Crystal record: Ge2CO6 (C222)

This crystal was derived from Si2CO6 (C222; itself made from SiO2 by substitution) by replacing Si by Ge.

How was it computed?
Our DFT code relaxed the cell in PBE, with our DFT code's soft PAW datasets, plane waves to 420 eV, Gaussian smearing of 0.02 eV. That geometry also served for the hybrid HSE06 (VASP). A copy was also relaxed with the machine-learned potential MACE-MPA-0.

Computing times, on virtual CPUs of a shared Intel Xeon (Granite Rapids) server
Method | k-points | One run
PBE (our DFT code) | 6×6×5 | 50 s on 1 CPU
r2SCAN+D3(BJ)-ATM (our DFT code) | 6×6×5 | 32 s on 1 CPU
HSE06 (VASP) | 3×3×3 | not given
MACE-MPA-0 | n/a | under 1 s on 1 CPU
One run is the wall time to compute the 9-atom cell from scratch, at fixed geometry with those k-points, plus any analysis of its bands, orbitals and charges, which differs between methods.

A machine-learned potential finds that this structure, once disturbed, distorts and gains at least 107 meV per atom. The formation energy's elemental references include diamond-cubic C.

Where are the atoms?
Orthorhombic, C222 (No. 21), with a = 5.082 Å, b = 8.589 Å, c = 5.532 Å
C 2c (0, 1/2, 1/2)
O 8l (0.327, 0.086, 0.643), 4g (0, 0.173, 0)
Ge 4k (1/4, 3/4, 0.183)

Ge has 4 O at 1.75 to 1.76 Å; C has 4 O at 1.39 Å.

What does the calculation predict?
Band gap (eV): PBE gives 3.20, HSE06 gives 5.17
Formation energy (eV/atom): PBE gives −1.220, MACE-MPA-0 gives −1.395
Volume per atom (Å³): PBE gives 13.41, MACE-MPA-0 gives 13.39
Harmonic-mean electron mass (m_e): PBE gives 0.476
Highest TO phonon at Γ (cm⁻¹): PBE gives 1115, MACE-MPA-0 gives 1066

In PBE the gap is nearly direct; the valence edge is mainly O p; the conduction edge is mainly Ge s and O s.

What is known of its stability?
At 0 K, PBE finds it unstable, with imaginary vibration at the zone centre (down to 172i cm⁻¹).